Relaxed structures: In3Ga2AsSb4

In In3Ga2AsSb4, every Ga atom was replaced by B or Al. Each began in the structure of In3Ga2AsSb4, and the atoms and the lattice relaxed within its symmetry.

In3Ga2AsSb4 (Imm2), relaxed in r2SCAN+D3(BJ) (VASP):
{"group": "Imm2", "cell": {"a": 4.423, "b": 4.432, "c": 31.42}, "sites": [["As", "2a", 0, 0, 0.2581], ["Ga", "2b", 0, 0.5, 0.3932], ["Ga", "2b", 0, 0.5, 0.7988], ["In", "2b", 0, 0.5, 0.2108], ["In", "2b", 0, 0.5, 0.6028], ["In", "2b", 0, 0.5, 0.9948], ["Sb", "2a", 0, 0, 0.0486], ["Sb", "2a", 0, 0, 0.4404], ["Sb", "2a", 0, 0, 0.6567], ["Sb", "2a", 0, 0, 0.8458]]}

In3B2AsSb4 (Imm2), relaxed in PBEsol (VASP):
{"group": "Imm2", "cell": {"a": 4.09, "b": 4.134, "c": 30.681}, "sites": [["As", "2a", 0, 0, 0.2745], ["B", "2b", 0, 0.5, 0.3846], ["B", "2b", 0, 0.5, 0.8075], ["In", "2b", 0, 0.5, 0.2222], ["In", "2b", 0, 0.5, 0.6034], ["In", "2b", 0, 0.5, 0.9843], ["Sb", "2a", 0, 0, 0.0428], ["Sb", "2a", 0, 0, 0.4234], ["Sb", "2a", 0, 0, 0.6618], ["Sb", "2a", 0, 0, 0.8455]]}

In3B2AsSb4 (Imm2), relaxed in r2SCAN+D3(BJ) (VASP):
{"group": "Imm2", "cell": {"a": 4.112, "b": 4.133, "c": 30.697}, "sites": [["As", "2b", 0, 0.5, 0.2734], ["B", "2a", 0, 0, 0.385], ["B", "2a", 0, 0, 0.8073], ["In", "2a", 0, 0, 0.2212], ["In", "2a", 0, 0, 0.6032], ["In", "2a", 0, 0, 0.9849], ["Sb", "2b", 0, 0.5, 0.0433], ["Sb", "2b", 0, 0.5, 0.4245], ["Sb", "2b", 0, 0.5, 0.6615], ["Sb", "2b", 0, 0.5, 0.8457]]}

In3Al2AsSb4 (Imm2), relaxed in r2SCAN (VASP):
{"group": "Imm2", "cell": {"a": 4.45, "b": 4.468, "c": 31.562}, "sites": [["Al", "2a", 0, 0, 0.3934], ["Al", "2a", 0, 0, 0.7979], ["As", "2b", 0, 0.5, 0.2581], ["In", "2a", 0, 0, 0.2106], ["In", "2a", 0, 0, 0.603], ["In", "2a", 0, 0, 0.9952], ["Sb", "2b", 0, 0.5, 0.0489], ["Sb", "2b", 0, 0.5, 0.4408], ["Sb", "2b", 0, 0.5, 0.6566], ["Sb", "2b", 0, 0.5, 0.8454]]}

In3Al2AsSb4 (Imm2), relaxed in PBEsol (VASP):
{"group": "Imm2", "cell": {"a": 4.438, "b": 4.455, "c": 31.381}, "sites": [["Al", "2a", 0, 0, 0.3935], ["Al", "2a", 0, 0, 0.7977], ["As", "2b", 0, 0.5, 0.2579], ["In", "2a", 0, 0, 0.2105], ["In", "2a", 0, 0, 0.603], ["In", "2a", 0, 0, 0.9954], ["Sb", "2b", 0, 0.5, 0.049], ["Sb", "2b", 0, 0.5, 0.4411], ["Sb", "2b", 0, 0.5, 0.6565], ["Sb", "2b", 0, 0.5, 0.8453]]}

In3Al2AsSb4 (Imm2), relaxed in r2SCAN+D3(BJ) (VASP):
{"group": "Imm2", "cell": {"a": 4.428, "b": 4.447, "c": 31.398}, "sites": [["Al", "2b", 0, 0.5, 0.3934], ["Al", "2b", 0, 0.5, 0.7978], ["As", "2a", 0, 0, 0.2582], ["In", "2b", 0, 0.5, 0.2107], ["In", "2b", 0, 0.5, 0.603], ["In", "2b", 0, 0.5, 0.9952], ["Sb", "2a", 0, 0, 0.0489], ["Sb", "2a", 0, 0, 0.4407], ["Sb", "2a", 0, 0, 0.6567], ["Sb", "2a", 0, 0, 0.8453]]}

In3Al2AsSb4 (Imm2), held on the lattice of In3Ga2AsSb4, relaxed in r2SCAN (VASP):
{"group": "Imm2", "cell": {"a": 4.457, "b": 4.467, "c": 31.449}, "sites": [["Al", "2b", 0, 0.5, 0.3934], ["Al", "2b", 0, 0.5, 0.7978], ["As", "2a", 0, 0, 0.2582], ["In", "2b", 0, 0.5, 0.2106], ["In", "2b", 0, 0.5, 0.603], ["In", "2b", 0, 0.5, 0.9952], ["Sb", "2a", 0, 0, 0.049], ["Sb", "2a", 0, 0, 0.4408], ["Sb", "2a", 0, 0, 0.6567], ["Sb", "2a", 0, 0, 0.8454]]}

In3Al2AsSb4 (Imm2), held on the lattice of In3Ga2AsSb4, relaxed in PBEsol (VASP):
{"group": "Imm2", "cell": {"a": 4.445, "b": 4.454, "c": 31.217}, "sites": [["Al", "2b", 0, 0.5, 0.3934], ["Al", "2b", 0, 0.5, 0.7977], ["As", "2a", 0, 0, 0.258], ["In", "2b", 0, 0.5, 0.2105], ["In", "2b", 0, 0.5, 0.603], ["In", "2b", 0, 0.5, 0.9953], ["Sb", "2a", 0, 0, 0.049], ["Sb", "2a", 0, 0, 0.441], ["Sb", "2a", 0, 0, 0.6566], ["Sb", "2a", 0, 0, 0.8453]]}

In3Al2AsSb4 (Imm2), held on the lattice of In3Ga2AsSb4, relaxed in r2SCAN+D3(BJ) (VASP):
{"group": "Imm2", "cell": {"a": 4.435, "b": 4.443, "c": 31.276}, "sites": [["Al", "2a", 0, 0, 0.3933], ["Al", "2a", 0, 0, 0.7978], ["As", "2b", 0, 0.5, 0.2583], ["In", "2a", 0, 0, 0.2108], ["In", "2a", 0, 0, 0.603], ["In", "2a", 0, 0, 0.9951], ["Sb", "2b", 0, 0.5, 0.0489], ["Sb", "2b", 0, 0.5, 0.4407], ["Sb", "2b", 0, 0.5, 0.6568], ["Sb", "2b", 0, 0.5, 0.8453]]}
